Computed properties of LuZrTaV (Pmm2)

This crystal was built from ScZrTaV (Pmm2; itself made from HfZr by substitution) by replacing Sc by Lu.

The geometry is from PBEsol (VASP, 500 eV cutoff) under symmetry constraints.

Computing times, on virtual CPUs of a shared server
Method | k-points | One run
PBEsol (VASP) | 10×8×7 | 4.3 min on 1 CPU
SCAN (VASP) | 10×8×7 | 5.1 min on 4 CPUs
One run is the wall time to compute the 4-atom cell from scratch, at fixed geometry with those k-points, plus any analysis of its bands, orbitals and charges, which differs between methods.

The density of states is a broadened average over interpolated bands, and can be 20% or more from the value at the Fermi level itself. The Fermi velocity is from interpolated bands, which at times puts it 10 to 20% too low.

Property | PBEsol
Formation energy (eV/atom) | 0.375
Volume per atom (Å³) | 19.49
Density of states at E_F (states/eV per atom) | 1.02
Mean Fermi velocity (10⁵ m/s) | 3.1

It has no band gap in PBEsol. Local-orbital PBE in the program CP2K has no result, as it failed a test of convergence. The machine-learned potential MACE-MPA-0 has no result, as it relaxes the crystal to another structure.

In PBEsol it is unstable against its elements.

The crystal is orthorhombic (Pmm2). Its primitive cell in POSCAR format:
LuZrTaV
1.0
-3.4009 0 0
0 -4.5333 0
0 0 5.057
Lu V Zr Ta
1 1 1 1
Direct
0.5 0.5 0.1471
0.5 0 0.5549
0 0 0.0044
0 0.5 0.6269